Relaxed structures: InGa2AlP4

A uniaxial stress strained InGa2AlP4 along [001]. Positive strain is tensile. Indices refer to the conventional cell of the ordered crystal (Pm). The atoms and the rest of the lattice relaxed, so that the only stress is the imposed one.

InGa2AlP4 (Pm), relaxed in PBE (VASP):
{"group": "Pm", "cell": {"a": 6.516, "b": 3.959, "c": 6.87, "beta": 90.07}, "sites": [["Al", "1b", 0.0005, 0.5, 0.171], ["Ga", "1a", 0.4999, 0, 0.333], ["Ga", "1a", 0.9998, 0, 0.6612], ["In", "1b", 0.4977, 0.5, 0.8353], ["P", "1a", 0.1293, 0, 0.331], ["P", "1a", 0.6348, 0, 0.6505], ["P", "1b", 0.1051, 0.5, 0.8351], ["P", "1b", 0.6325, 0.5, 0.1829]]}

InGa2AlP4 (Pm), relaxed in rSCAN (GPAW):
{"group": "Pm", "cell": {"a": 6.477, "b": 3.931, "c": 6.822, "beta": 90.06}, "sites": [["Al", "1b", 0.0004, 0.5, 0.1709], ["Ga", "1a", 0.4997, 0, 0.3329], ["Ga", "1a", 0.9998, 0, 0.6615], ["In", "1b", 0.4975, 0.5, 0.8351], ["P", "1a", 0.129, 0, 0.3309], ["P", "1a", 0.6343, 0, 0.6517], ["P", "1b", 0.1063, 0.5, 0.8354], ["P", "1b", 0.6327, 0.5, 0.1816]]}

InGa2AlP4 (Pm), -2% uniaxial strain along [001], relaxed in PBE (VASP):
{"group": "Pm", "cell": {"a": 6.534, "b": 3.986, "c": 6.733, "beta": 90.06}, "sites": [["Al", "1b", 0.9997, 0.5, 0.1707], ["Ga", "1a", 0.4994, 0, 0.3334], ["Ga", "1a", 0.9994, 0, 0.6603], ["In", "1b", 0.4964, 0.5, 0.8355], ["P", "1a", 0.1301, 0, 0.3274], ["P", "1a", 0.6356, 0, 0.6543], ["P", "1b", 0.1056, 0.5, 0.8319], ["P", "1b", 0.6333, 0.5, 0.1865]]}

InGa2AlP4 (Pm), -1% uniaxial strain along [001], relaxed in PBE (VASP):
{"group": "Pm", "cell": {"a": 6.525, "b": 3.972, "c": 6.801, "beta": 90.06}, "sites": [["Al", "1b", 0.0001, 0.5, 0.1708], ["Ga", "1a", 0.4996, 0, 0.3332], ["Ga", "1a", 0.9996, 0, 0.6608], ["In", "1b", 0.4971, 0.5, 0.8354], ["P", "1a", 0.1297, 0, 0.3293], ["P", "1a", 0.6352, 0, 0.6523], ["P", "1b", 0.1053, 0.5, 0.8336], ["P", "1b", 0.6329, 0.5, 0.1846]]}

InGa2AlP4 (Pm), +1% uniaxial strain along [001], relaxed in PBE (VASP):
{"group": "Pm", "cell": {"a": 6.506, "b": 3.947, "c": 6.939, "beta": 90.07}, "sites": [["Al", "1b", 0.0009, 0.5, 0.1711], ["Ga", "1a", 0.5001, 0, 0.3329], ["Ga", "1a", 0.9999, 0, 0.6616], ["In", "1b", 0.4984, 0.5, 0.8353], ["P", "1a", 0.1289, 0, 0.3325], ["P", "1a", 0.6344, 0, 0.6489], ["P", "1b", 0.1049, 0.5, 0.8365], ["P", "1b", 0.6321, 0.5, 0.1813]]}

InGa2AlP4 (Pm), +2% uniaxial strain along [001], relaxed in PBE (VASP):
{"group": "Pm", "cell": {"a": 6.496, "b": 3.935, "c": 7.008, "beta": 90.08}, "sites": [["Al", "1b", 0.0013, 0.5, 0.1713], ["Ga", "1a", 0, 0, 0.6621], ["Ga", "1a", 0.5003, 0, 0.3327], ["In", "1b", 0.4991, 0.5, 0.8352], ["P", "1a", 0.1286, 0, 0.334], ["P", "1a", 0.6339, 0, 0.6473], ["P", "1b", 0.1046, 0.5, 0.8378], ["P", "1b", 0.6318, 0.5, 0.1797]]}

InGa2AlP4 (Pm), +2% uniaxial strain along [001], relaxed in rSCAN (GPAW):
{"group": "Pm", "cell": {"a": 6.457, "b": 3.907, "c": 6.959, "beta": 90.08}, "sites": [["Al", "1b", 0.0011, 0.5, 0.1712], ["Ga", "1a", 0.0001, 0, 0.6622], ["Ga", "1a", 0.5002, 0, 0.3327], ["In", "1b", 0.4988, 0.5, 0.8349], ["P", "1a", 0.1282, 0, 0.334], ["P", "1a", 0.6335, 0, 0.6483], ["P", "1b", 0.1057, 0.5, 0.8381], ["P", "1b", 0.6319, 0.5, 0.1785]]}

InGa2AlP4 (Pm), +2% uniaxial strain along [001], other dimensions held, relaxed in PBE (VASP):
{"group": "Pm", "cell": {"a": 6.516, "b": 3.959, "c": 7.008, "beta": 90.07}, "sites": [["Al", "1b", 0.0012, 0.5, 0.1712], ["Ga", "1a", 0.5004, 0, 0.3328], ["Ga", "1a", 0.9999, 0, 0.6621], ["In", "1b", 0.4991, 0.5, 0.8351], ["P", "1a", 0.1285, 0, 0.3333], ["P", "1a", 0.6338, 0, 0.6481], ["P", "1b", 0.1048, 0.5, 0.8372], ["P", "1b", 0.6318, 0.5, 0.1803]]}
